Crystal record: MgYAgCu (F-43m)

The starting structure is a calculated one from the Alexandria database (agm001316542).

Structure relaxed by r2SCAN in our DFT code. Relaxed separately: PBEsol (our DFT code).

Computing times, on virtual CPUs of a shared AMD EPYC server
Method | k-points | One run
r2SCAN (our DFT code) | 10×10×10 | 33 s on 1 CPU
PBEsol (our DFT code) | 10×10×10 | 23 s on 1 CPU
TM (VASP) | 10×10×10 | not given
LAK (VASP) | 10×10×10 | not given
HSE06 (our DFT code) | 8×8×8 | 42 s on 4 CPUs
HSE03 (our DFT code) | 8×8×8 | 39 s on 4 CPUs
RPA@r2SCAN (VASP) | n/a | not given
One run is the wall time to compute the 4-atom cell from scratch, at fixed geometry with those k-points, plus any analysis of its bands, orbitals and charges, which differs between methods. The RPA's time for a cell covers about twenty starts of its program, on the primitive cell and several k-meshes, which count as one run.

The plasma energy is the unscreened one, from the bands' slopes on the Fermi surface, which was sampled on a fine grid of its own, and not on the k-mesh. It is not the plasmon's energy, which is shifted by transitions between bands. Among metals that have been measured, Drude fits to optical data mostly come within 10% of such values for simple and noble metals. They are up to about 40% lower for transition metals and their compounds, and lower still for strongly correlated ones. The resistivity is only the part that phonons cause in a perfect, ordered crystal, by the Boltzmann equation with harmonic phonons and no thermal expansion. ABINIT's is scaled to our DFT code's PBEsol plasma energy. In tests, half of 74 compounds measured 1.1 to 2 times r2SCAN's value, or 1.2 to 2.1 times PBEsol's, in part from their defects. A quarter measured more, carbides often several times as much, and a few about a third less than was computed.

{"space_group": "F-43m (No. 216)", "abc_angstrom": [6.805, 6.805, 6.805], "angles": [90, 90, 90], "sites": [["Mg", "4b", 0, 0, 0.5], ["Cu", "4c", 0.25, 0.25, 0.25], ["Y", "4a", 0, 0, 0], ["Ag", "4d", 0.25, 0.25, 0.75]]}

Method | Formation energy (eV/atom) | Volume per atom (Å³) | Resistivity from phonons at 300 K (mean over directions), in μΩ cm | Drude plasma energy (mean over directions), in eV
r2SCAN | −0.223 | 19.70 | 25.7 | 5.45
PBEsol | −0.233 | 19.15 | 25.6 | 5.47

It has no band gap in r2SCAN. It has none in HSE06 or HSE03 either. In ABINIT, PBEsol gives a resistivity from phonons at 300 K (mean over directions) of 29.9 μΩ cm (while in our DFT code it gives 25.6 μΩ cm).

At 0 K, r2SCAN finds no imaginary vibration in a supercell of 108 atoms. The RPA's numerical error is about 5 meV per atom in a crystal with a clear gap and 15 in one without, or at times three times that, so it doesn't resolve smaller differences. In RPA@r2SCAN (VASP), at the r2SCAN geometry, this crystal's formation energy from the elements is −0.227 eV/atom.